Relaxed structures: MoSeTe

Sheets with different numbers of (100) layers were taken from layered MoSeTe, stacked as in the bulk. Indices refer to the conventional cell of the ordered crystal (Pnma). Each sheet stands free in vacuum, and its atoms and in-plane lattice relaxed.

MoSeTe (Pnma), relaxed in r2SCAN+D3(BJ):
{"group": "Pnma", "cell": {"a": 13.88, "b": 3.414, "c": 5.897}, "sites": [["Mo", "4c", 0.2496, 0.75, 0.4381], ["Se", "4c", 0.1352, 0.75, 0.1044], ["Te", "4c", 0.1155, 0.25, 0.6059]]}

MoSeTe (Pnma), relaxed in rVV10:
{"group": "Pnma", "cell": {"a": 13.996, "b": 3.473, "c": 5.994}, "sites": [["Mo", "4c", 0.2495, 0.75, 0.4411], ["Se", "4c", 0.1341, 0.75, 0.1072], ["Te", "4c", 0.1142, 0.25, 0.6091]]}

MoSeTe (Pnma), relaxed in r2SCAN+D3(BJ)-ATM:
{"group": "Pnma", "cell": {"a": 14.039, "b": 3.419, "c": 5.908}, "sites": [["Mo", "4c", 0.2496, 0.75, 0.4387], ["Se", "4c", 0.1367, 0.75, 0.1051], ["Te", "4c", 0.1169, 0.25, 0.6065]]}

A sheet of MoSeTe (Pnma), 1 layer, relaxed in r2SCAN+D3(BJ):
6
Lattice="3.4165 0 0 0 5.9003 0 0 0 16.8016" pbc="T T F"
Te 2.562 2.316 6.529
Se 0.854 5.262 6.812
Mo 2.562 0.348 8.401
Mo 0.854 3.298 8.401
Se 2.562 2.312 9.99
Te 0.854 5.266 10.273

A sheet of MoSeTe (Pnma), 1 layer, relaxed in rVV10:
6
Lattice="3.468 0 0 0 5.9835 0 0 0 16.8016" pbc="T T F"
Te 2.601 2.349 6.496
Se 0.867 5.336 6.781
Mo 2.601 0.353 8.4
Mo 0.867 3.344 8.402
Se 2.601 2.344 10.021
Te 0.867 5.341 10.306

A sheet of MoSeTe (Pnma), 2 layers, relaxed in r2SCAN+D3(BJ):
12
Lattice="3.4147 0 0 0 5.8991 0 0 0 23.7979" pbc="T T F"
Te 2.561 2.322 6.545
Se 0.854 5.27 6.831
Mo 2.561 0.359 8.421
Mo 0.854 3.303 8.416
Se 2.561 2.323 10.013
Te 0.854 5.267 10.285
Te 2.561 0.632 13.513
Se 0.854 3.576 13.785
Mo 2.561 2.597 15.382
Mo 0.854 5.54 15.377
Se 2.561 0.629 16.966
Te 0.854 3.577 17.253

A sheet of MoSeTe (Pnma), 2 layers, relaxed in rVV10:
12
Lattice="3.4703 0 0 0 5.9882 0 0 0 23.7979" pbc="T T F"
Te 2.603 2.357 6.488
Se 0.868 5.349 6.777
Mo 2.603 0.363 8.396
Mo 0.868 3.351 8.391
Se 2.603 2.358 10.019
Te 0.868 5.344 10.294
Te 2.603 0.644 13.504
Se 0.868 3.631 13.779
Mo 2.603 2.638 15.407
Mo 0.868 5.625 15.402
Se 2.603 0.64 17.021
Te 0.868 3.632 17.31

A sheet of MoSeTe (Pnma), 3 layers, relaxed in r2SCAN+D3(BJ):
18
Lattice="3.4137 0 0 0 5.8984 0 0 0 30.7942" pbc="T T F"
Te 2.56 2.323 6.568
Se 0.853 5.27 6.854
Mo 2.56 0.36 8.444
Mo 0.853 3.303 8.438
Se 2.56 2.324 10.036
Te 0.853 5.266 10.308
Te 2.56 0.625 13.53
Se 0.853 3.565 13.805
Mo 2.56 2.584 15.403
Mo 0.853 5.533 15.391
Se 2.56 0.616 16.989
Te 0.853 3.574 17.264
Te 2.56 2.317 20.486
Se 0.853 5.273 20.758
Mo 2.56 0.354 22.356
Mo 0.853 3.309 22.35
Se 2.56 2.321 23.94
Te 0.853 5.272 24.226

A sheet of MoSeTe (Pnma), 3 layers, relaxed in rVV10:
18
Lattice="3.4713 0 0 0 5.9903 0 0 0 30.7942" pbc="T T F"
Te 2.603 2.35 6.483
Se 0.868 5.343 6.773
Mo 2.603 0.356 8.391
Mo 0.868 3.345 8.386
Se 2.603 2.351 10.014
Te 0.868 5.339 10.289
Te 2.603 0.653 13.496
Se 0.868 3.638 13.774
Mo 2.603 2.642 15.403
Mo 0.868 5.638 15.391
Se 2.603 0.643 17.02
Te 0.868 3.648 17.299
Te 2.603 2.344 20.505
Se 0.868 5.346 20.78
Mo 2.603 0.349 22.408
Mo 0.868 3.351 22.403
Se 2.603 2.348 24.021
Te 0.868 5.345 24.311

A sheet of MoSeTe (Pnma), 3 layers, relaxed in r2SCAN+D3(BJ)-ATM:
18
Lattice="3.4184 0 0 0 5.9061 0 0 0 30.7942" pbc="T T F"
Te 2.564 2.325 6.498
Se 0.855 5.276 6.784
Mo 2.564 0.359 8.372
Mo 0.855 3.307 8.367
Se 2.564 2.326 9.962
Te 0.855 5.273 10.237
Te 2.564 0.626 13.529
Se 0.855 3.571 13.806
Mo 2.564 2.588 15.403
Mo 0.855 5.542 15.392
Se 2.564 0.618 16.988
Te 0.855 3.579 17.265
Te 2.564 2.32 20.557
Se 0.855 5.279 20.832
Mo 2.564 0.354 22.427
Mo 0.855 3.312 22.422
Se 2.564 2.323 24.011
Te 0.855 5.278 24.297
